Computed properties of MoW2N6 (C222)

This crystal was built from WN2 (P6422) by replacing 33.3% of the W by Mo in an ordered pattern.

Our DFT code relaxed the cell in r2SCAN, with our DFT code's soft PAW datasets, plane waves to 500 eV, Gaussian smearing of 0.02 eV. That geometry also served for the hybrid HSE06 (VASP) and the hybrid RS-DDH+SOC (our DFT code). A copy was also relaxed with PBEsol (our DFT code).

Computing times, on virtual CPUs of a shared AMD EPYC server
Method | k-points | One run
r2SCAN (our DFT code) | 5×5×4 | 52 s on 1 CPU
PBEsol (our DFT code) | 5×5×4 | 29 s on 1 CPU
r2SCAN+D3(BJ) (our DFT code) | 5×5×4 | 29 s on 1 CPU
HSE06 (VASP) | 3×3×2 | not given
RS-DDH+SOC (our DFT code) | 3×3×2 | 1.9 min on 2 CPUs
One run is the wall time to compute the 9-atom cell from scratch, at fixed geometry with those k-points, plus any analysis of its bands, orbitals and charges, which differs between methods. One run of RS-DDH+SOC (our DFT code) leaves out the run for its permittivity.

RS-DDH is a range-separated dielectric-dependent hybrid on PBE, with a quarter of exact exchange within the Thomas-Fermi range and a share 1/ε∞ beyond it. By the cell's electronic permittivity in r2SCAN, 1/ε∞ is 9.7%.

{"space_group": "C222 (No. 21)", "abc_angstrom": [5.807, 10.037, 6.384], "angles": [90, 90, 90], "sites": [["N", "4h", 0, 0.2107, 0.5], ["N", "8l", 0.1825, 0.6055, 0.1662], ["Mo", "2b", 0, 0.5, 0], ["W", "4k", 0.25, 0.25, 0.6668]]}

Mo has 4 N at 1.84 Å; W has 4 N at 1.84 Å.

At 0 K, r2SCAN finds a vibration that is very soft or unstable, though PBEsol finds no imaginary vibration at the zone centre.

Property | Method and value
Band gap (eV) | r2SCAN gives 0.90, HSE06 gives 1.34, PBEsol gives 0.66, RS-DDH+SOC gives 1.23
Formation energy (eV/atom) | r2SCAN gives −0.233, PBEsol gives −0.156
Volume per atom (Å³) | r2SCAN gives 20.67, PBEsol gives 20.74
Bulk modulus (GPa) | PBEsol gives 104
Harmonic-mean electron mass (m_e) | r2SCAN gives 0.257, PBEsol gives 0.234
Shear modulus (GPa) | PBEsol gives 22
Debye temperature from elasticity (K) | PBEsol gives 261

In r2SCAN the gap is indirect; the valence edge is mainly N p; the conduction edge is mainly W d and Mo d. Local-orbital PBEsol in the program SIESTA disagrees on the formation energy, giving −0.373 eV/atom.